Relaxed structures: SnSe2O6

In SnSe2O6, every Se atom was replaced by S or Te. Each began in the structure of SnSe2O6, and the atoms and the lattice relaxed within its symmetry.

SnSe2O6 (Pa-3), relaxed in PBE (GPAW):
{"group": "Pa-3", "cell": {"a": 8.364}, "sites": [["O", "24d", 0.0349, 0.7429, 0.4623], ["Se", "8c", 0.1691, 0.6691, 0.8309], ["Sn", "4a", 0, 0, 0]]}

SnS2O6 (Pa-3), held on the lattice of SnSe2O6, relaxed in PBE (GPAW):
{"group": "Pa-3", "cell": {"a": 8.364}, "sites": [["O", "24d", 0.0493, 0.7366, 0.4315], ["S", "8c", 0.1768, 0.6768, 0.8232], ["Sn", "4a", 0, 0, 0]]}
